Relaxed structures: Ga8Se5S3

One point defect at a time was put into Ga8Se5S3: Ga vacancy (site 1 of 8); Ga interstitial. The perfect cell has 48 atoms. Its lattice was held, and the atoms relaxed.

Ga8Se5S3 (P3m1), relaxed in r2SCAN+rVV10:
{"group": "P3m1", "cell": {"a": 3.69, "c": 31.804}, "sites": [["Ga", "1b", "1/3", "2/3", 0.0892], ["Ga", "1b", "1/3", "2/3", 0.166], ["Ga", "1b", "1/3", "2/3", 0.5855], ["Ga", "1b", "1/3", "2/3", 0.6619], ["Ga", "1c", "2/3", "1/3", 0.3298], ["Ga", "1c", "2/3", "1/3", 0.4063], ["Ga", "1c", "2/3", "1/3", 0.8412], ["Ga", "1c", "2/3", "1/3", 0.9176], ["S", "1b", "1/3", "2/3", 0.2977], ["S", "1c", "2/3", "1/3", 0.0572], ["S", "1c", "2/3", "1/3", 0.198], ["Se", "1b", "1/3", "2/3", 0.4436], ["Se", "1b", "1/3", "2/3", 0.8038], ["Se", "1b", "1/3", "2/3", 0.9549], ["Se", "1c", "2/3", "1/3", 0.5482], ["Se", "1c", "2/3", "1/3", 0.6992]]}

A neutral Ga vacancy (site 1 of 8) in Ga8Se5S3 (P3m1), 48-atom cell, relaxed in r2SCAN+D3(BJ):
{"group": "P31m", "cell": {"a": 6.39, "c": 31.796}, "sites": [["Ga", "1a", 0, 0, 0.1834], ["Ga", "1a", 0, 0, 0.5867], ["Ga", "1a", 0, 0, 0.6632], ["Ga", "2b", "1/3", "2/3", 0.0748], ["Ga", "2b", "1/3", "2/3", 0.154], ["Ga", "2b", "1/3", "2/3", 0.5868], ["Ga", "2b", "1/3", "2/3", 0.6633], ["Ga", "3c", 0, 0.6658, 0.3268], ["Ga", "3c", 0, 0.6673, 0.8461], ["Ga", "3c", 0, 0.6675, 0.4035], ["Ga", "3c", 0, 0.6686, 0.9226], ["S", "1a", 0, 0, 0.2945], ["S", "2b", "1/3", "2/3", 0.2948], ["S", "3c", 0, 0.6564, 0.1931], ["S", "3c", 0, 0.6859, 0.0612], ["Se", "1a", 0, 0, 0.441], ["Se", "1a", 0, 0, 0.8084], ["Se", "1a", 0, 0, 0.9602], ["Se", "2b", "1/3", "2/3", 0.4407], ["Se", "2b", "1/3", "2/3", 0.8087], ["Se", "2b", "1/3", "2/3", 0.9592], ["Se", "3c", 0, 0.6665, 0.5493], ["Se", "3c", 0, 0.6668, 0.7005]]}

A neutral Ga vacancy (site 1 of 8) in Ga8Se5S3 (P3m1), 48-atom cell, relaxed in PBE+D3(BJ):
{"group": "P31m", "cell": {"a": 6.415, "c": 31.516}, "sites": [["Ga", "1a", 0, 0, 0.1861], ["Ga", "1a", 0, 0, 0.5863], ["Ga", "1a", 0, 0, 0.6639], ["Ga", "2b", "1/3", "2/3", 0.0733], ["Ga", "2b", "1/3", "2/3", 0.154], ["Ga", "2b", "1/3", "2/3", 0.5863], ["Ga", "2b", "1/3", "2/3", 0.6639], ["Ga", "3c", 0, 0.6654, 0.3264], ["Ga", "3c", 0, 0.6676, 0.4042], ["Ga", "3c", 0, 0.6678, 0.8452], ["Ga", "3c", 0, 0.6696, 0.9229], ["S", "1a", 0, 0, 0.2932], ["S", "2b", "1/3", "2/3", 0.2935], ["S", "3c", 0, 0.6541, 0.1946], ["S", "3c", 0, 0.6895, 0.06], ["Se", "1a", 0, 0, 0.4429], ["Se", "1a", 0, 0, 0.8062], ["Se", "1a", 0, 0, 0.9619], ["Se", "2b", "1/3", "2/3", 0.4425], ["Se", "2b", "1/3", "2/3", 0.8068], ["Se", "2b", "1/3", "2/3", 0.9604], ["Se", "3c", 0, 0.6666, 0.7023], ["Se", "3c", 0, 0.6667, 0.5477]]}

A neutral Ga vacancy (site 1 of 8) in Ga8Se5S3 (P3m1), 48-atom cell, relaxed in r2SCAN+rVV10:
{"group": "P31m", "cell": {"a": 6.391, "c": 31.804}, "sites": [["Ga", "1a", 0, 0, 0.1828], ["Ga", "1a", 0, 0, 0.5868], ["Ga", "1a", 0, 0, 0.6634], ["Ga", "2b", "1/3", "2/3", 0.0747], ["Ga", "2b", "1/3", "2/3", 0.1539], ["Ga", "2b", "1/3", "2/3", 0.5868], ["Ga", "2b", "1/3", "2/3", 0.6633], ["Ga", "3c", 0, 0.3313, 0.9228], ["Ga", "3c", 0, 0.3326, 0.8462], ["Ga", "3c", 0, 0.3327, 0.4035], ["Ga", "3c", 0, 0.3342, 0.3267], ["S", "1a", 0, 0, 0.2944], ["S", "2b", "1/3", "2/3", 0.2946], ["S", "3c", 0, 0.3137, 0.061], ["S", "3c", 0, 0.3437, 0.193], ["Se", "1a", 0, 0, 0.441], ["Se", "1a", 0, 0, 0.8084], ["Se", "1a", 0, 0, 0.9605], ["Se", "2b", "1/3", "2/3", 0.4407], ["Se", "2b", "1/3", "2/3", 0.8088], ["Se", "2b", "1/3", "2/3", 0.9595], ["Se", "3c", 0, 0.3333, 0.5493], ["Se", "3c", 0, 0.3334, 0.7007]]}

A neutral Ga interstitial in Ga8Se5S3 (P3m1), 48-atom cell, relaxed in r2SCAN+D3(BJ):
{"group": "P31m", "cell": {"a": 6.39, "c": 31.796}, "sites": [["Ga", "1a", 0, 0, 0.7514], ["Ga", "3c", 0, 0.3274, 0.85], ["Ga", "3c", 0, 0.3307, 0.9262], ["Ga", "3c", 0, 0.3334, 0.3273], ["Ga", "3c", 0, 0.3334, 0.4036], ["Ga", "3c", 0, 0.6666, 0.0921], ["Ga", "3c", 0, 0.6667, 0.1686], ["Ga", "3c", 0, 0.6694, 0.5767], ["Ga", "3c", 0, 0.6726, 0.6529], ["S", "3c", 0, 0.3332, 0.0603], ["S", "3c", 0, 0.3334, 0.2002], ["S", "3c", 0, 0.6667, 0.2956], ["Se", "3c", 0, 0.3352, 0.5399], ["Se", "3c", 0, 0.3375, 0.6915], ["Se", "3c", 0, 0.6624, 0.8115], ["Se", "3c", 0, 0.6648, 0.963], ["Se", "3c", 0, 0.6668, 0.4407]]}

A neutral Ga interstitial in Ga8Se5S3 (P3m1), 48-atom cell, relaxed in PBE+D3(BJ):
{"group": "P31m", "cell": {"a": 6.415, "c": 31.516}, "sites": [["Ga", "1a", 0, 0, 0.7514], ["Ga", "3c", 0, 0.3254, 0.8493], ["Ga", "3c", 0, 0.3305, 0.9265], ["Ga", "3c", 0, 0.3334, 0.327], ["Ga", "3c", 0, 0.3334, 0.4043], ["Ga", "3c", 0, 0.6666, 0.0914], ["Ga", "3c", 0, 0.6666, 0.169], ["Ga", "3c", 0, 0.6696, 0.5762], ["Ga", "3c", 0, 0.6746, 0.6535], ["S", "3c", 0, 0.3332, 0.0587], ["S", "3c", 0, "1/3", 0.2013], ["S", "3c", 0, 0.6667, 0.2945], ["Se", "3c", 0, 0.3354, 0.5384], ["Se", "3c", 0, 0.3394, 0.6934], ["Se", "3c", 0, 0.6606, 0.8095], ["Se", "3c", 0, 0.6646, 0.9643], ["Se", "3c", 0, 0.6668, 0.4426]]}

A neutral Ga interstitial in Ga8Se5S3 (P3m1), 48-atom cell, relaxed in r2SCAN+rVV10:
{"group": "P31m", "cell": {"a": 6.391, "c": 31.804}, "sites": [["Ga", "1a", 0, 0, 0.7515], ["Ga", "3c", 0, 0.3272, 0.6529], ["Ga", "3c", 0, 0.3306, 0.5767], ["Ga", "3c", 0, 0.3333, 0.1685], ["Ga", "3c", 0, 0.3334, 0.0921], ["Ga", "3c", 0, 0.6666, 0.4036], ["Ga", "3c", 0, 0.6666, 0.3273], ["Ga", "3c", 0, 0.6694, 0.9263], ["Ga", "3c", 0, 0.6728, 0.8501], ["S", "3c", 0, 0.3333, 0.2955], ["S", "3c", 0, 0.6666, 0.2002], ["S", "3c", 0, 0.6668, 0.0601], ["Se", "3c", 0, 0.3332, 0.4408], ["Se", "3c", 0, 0.3352, 0.9632], ["Se", "3c", 0, 0.3376, 0.8115], ["Se", "3c", 0, 0.6625, 0.6916], ["Se", "3c", 0, 0.6648, 0.5397]]}
